Cubic Hf3TaC from first principles

This crystal was modelled from Ti3TaN (Pm-3m) by replacing N by C, then replacing Ti by Hf.

We optimised the atoms and lattice with plane-wave r2SCAN in our DFT code, keeping the symmetry. For comparison we relaxed it with the hybrid HSE06 (our DFT code), PBEsol (VASP) and LDA+SOC (our DFT code).

Computing times, on virtual CPUs of a shared Intel Xeon server
Method | k-points | One run
r2SCAN (our DFT code) | 9×9×9 | 60 s on 1 CPU
r2SCAN (VASP) | 9×9×9 | not given
PBEsol (VASP) | 9×9×9 | not given
LDA+SOC (our DFT code) | 9×9×9 | 62 s on 1 CPU
r2SCAN+D3(BJ)+SOC (our DFT code) | 9×9×9 | 1.8 min on 1 CPU
HSE06 (our DFT code) | 7×7×7 | 56 s on 4 CPUs
HISS (our DFT code) | 7×7×7 | 60 s on 4 CPUs
RPA@r2SCAN (VASP) | n/a | not given
One run is the wall time to compute the 5-atom cell from scratch, at fixed geometry with those k-points, plus any analysis of its bands, orbitals and charges, which differs between methods. The RPA's time for a cell covers about twenty starts of its program, on the primitive cell and several k-meshes, which count as one run.

The formation energy's elemental references include diamond-cubic C. HSE06 tends to make a metal's bands too wide and its moments too large, so a GGA is often nearer to measurement. The density of states is a broadened average over interpolated bands, and can be 20% or more from the value at the Fermi level itself.

Cubic, Pm-3m (No. 221), with a = 4.493 Å
C 1b (1/2, 1/2, 1/2)
Hf 3c (0, 1/2, 1/2)
Ta 1a (0, 0, 0)

Property | Method and value
Formation energy (eV/atom) | r2SCAN gives −0.273, HSE06 gives −0.230, PBEsol gives −0.233, LDA+SOC gives −0.212
Volume per atom (Å³) | r2SCAN gives 18.14, HSE06 gives 18.24, PBEsol gives 17.68, LDA+SOC gives 17.21
Bulk modulus (GPa) | HSE06 gives 163
Density of states at E_F (states/eV per atom) | r2SCAN gives 0.92, HSE06 gives 0.95, PBEsol gives 0.92, LDA+SOC gives 0.92
Shear modulus (GPa) | HSE06 gives 86
Debye temperature from elasticity (K) | HSE06 gives 320
Highest phonon at Γ (cm⁻¹) | r2SCAN gives 541, PBEsol gives 562, LDA+SOC gives 570

It has no band gap in r2SCAN, and the states at the Fermi level are mainly Hf d and Ta d. It has none in HSE06 or HISS either. The machine-learned potential SevenNet-l3i5 disagrees on the shear modulus, giving 43 GPa.

At 0 K, r2SCAN finds no imaginary vibration at the zone centre. The RPA's numerical error is about 5 meV per atom in a crystal with a clear gap and 15 in one without, or at times three times that, so it doesn't resolve smaller differences. In RPA@r2SCAN (VASP), at the r2SCAN geometry, this crystal's formation energy from the elements is −0.219 eV/atom.